Relaxed structures: CdV2O6

Hydrostatic pressure was applied to CdV2O6. The atoms and the lattice relaxed at each pressure.

CdV2O6 (Fm-3m), unstable to distortion according to a learned potential, relaxed in PBE (GPAW):
{"group": "Fm-3m", "cell": {"a": 7.49}, "sites": [["Cd", "4b", 0, 0, 0.5], ["O", "24d", 0, 0.25, 0.25], ["V", "8c", 0.25, 0.25, 0.25]]}

CdV2O6 (Fm-3m), unstable to distortion according to a learned potential, relaxed in LDA (CP2K):
{"group": "Fm-3m", "cell": {"a": 7.339}, "sites": [["Cd", "4b", 0, 0, 0.5], ["O", "24d", 0, 0.25, 0.25], ["V", "8c", 0.25, 0.25, 0.25]]}

CdV2O6 (Fm-3m), at 5 GPa, relaxed in PBE (GPAW):
{"group": "Fm-3m", "cell": {"a": 7.428}, "sites": [["Cd", "4b", 0, 0, 0.5], ["O", "24d", 0, 0.25, 0.25], ["V", "8c", 0.25, 0.25, 0.25]]}

CdV2O6 (Fm-3m), at 5 GPa, relaxed in LDA (CP2K):
{"group": "Fm-3m", "cell": {"a": 7.288}, "sites": [["Cd", "4b", 0, 0, 0.5], ["O", "24d", 0, 0.25, 0.25], ["V", "8c", 0.25, 0.25, 0.25]]}

CdV2O6 (Fm-3m), at 10 GPa, relaxed in PBE (GPAW):
{"group": "Fm-3m", "cell": {"a": 7.373}, "sites": [["Cd", "4b", 0, 0, 0.5], ["O", "24d", 0, 0.25, 0.25], ["V", "8c", 0.25, 0.25, 0.25]]}

CdV2O6 (Fm-3m), at 10 GPa, relaxed in LDA (CP2K):
{"group": "Fm-3m", "cell": {"a": 7.242}, "sites": [["Cd", "4b", 0, 0, 0.5], ["O", "24d", 0, 0.25, 0.25], ["V", "8c", 0.25, 0.25, 0.25]]}

CdV2O6 (Fm-3m), at 15 GPa, relaxed in PBE (GPAW):
{"group": "Fm-3m", "cell": {"a": 7.323}, "sites": [["Cd", "4b", 0, 0, 0.5], ["O", "24d", 0, 0.25, 0.25], ["V", "8c", 0.25, 0.25, 0.25]]}

CdV2O6 (Fm-3m), at 15 GPa, relaxed in LDA (CP2K):
{"group": "Fm-3m", "cell": {"a": 7.2}, "sites": [["Cd", "4b", 0, 0, 0.5], ["O", "24d", 0, 0.25, 0.25], ["V", "8c", 0.25, 0.25, 0.25]]}

CdV2O6 (Fm-3m), at 20 GPa, relaxed in PBE (GPAW):
{"group": "Fm-3m", "cell": {"a": 7.277}, "sites": [["Cd", "4b", 0, 0, 0.5], ["O", "24d", 0, 0.25, 0.25], ["V", "8c", 0.25, 0.25, 0.25]]}

CdV2O6 (Fm-3m), at 20 GPa, relaxed in LDA (CP2K):
{"group": "Fm-3m", "cell": {"a": 7.161}, "sites": [["Cd", "4b", 0, 0, 0.5], ["O", "24d", 0, 0.25, 0.25], ["V", "8c", 0.25, 0.25, 0.25]]}
